Relaxed structures: MnSe

In MnSe, every Se atom was replaced by O, S or Te. Each began in the structure of MnSe, and the atoms and the lattice relaxed within its symmetry.

MnSe (Cmc21), spin-polarized, relaxed in vdW-DF-C09 (SIESTA):
{"group": "Cmc2_1", "cell": {"a": 4.087, "b": 6.874, "c": 6.73}, "sites": [["Mn", "4a", 0, 0.3329, 0.5078], ["Se", "4a", 0, 0.3299, 0.8772]]}

MnO (Cmc21), spin-polarized, relaxed in PBEsol+U (VASP) (doubtful: it relaxed to a cell whose proportions differ from the given one's by over 8%):
{"group": "Cmc2_1", "cell": {"a": 3.425, "b": 5.757, "c": 5.392}, "sites": [["Mn", "4a", 0, 0.3232, 0.5018], ["O", "4a", 0, 0.3383, 0.8832]]}

MnO (Cmc21), spin-polarized, relaxed in r2SCANh (our DFT code) (doubtful: it relaxed to a cell whose proportions differ from the given one's by over 8%):
{"group": "Cmc2_1", "cell": {"a": 3.389, "b": 5.677, "c": 5.409}, "sites": [["Mn", "4a", 0, 0.3219, 0.5042], ["O", "4a", 0, 0.3392, 0.8808]]}

MnTe (Cmc21), spin-polarized, relaxed in vdW-DF-C09 (SIESTA):
{"group": "Cmc2_1", "cell": {"a": 4.399, "b": 7.415, "c": 7.235}, "sites": [["Mn", "4a", 0, 0.3344, 0.5076], ["Te", "4a", 0, 0.3285, 0.8774]]}

MnS (Cmc21), held on the lattice of MnSe, spin-polarized, relaxed in PBEsol (our DFT code):
{"group": "Cmc2_1", "cell": {"a": 4.055, "b": 6.829, "c": 6.667}, "sites": [["Mn", "4a", 0, 0.3324, 0.5063], ["S", "4a", 0, 0.3323, 0.8787]]}
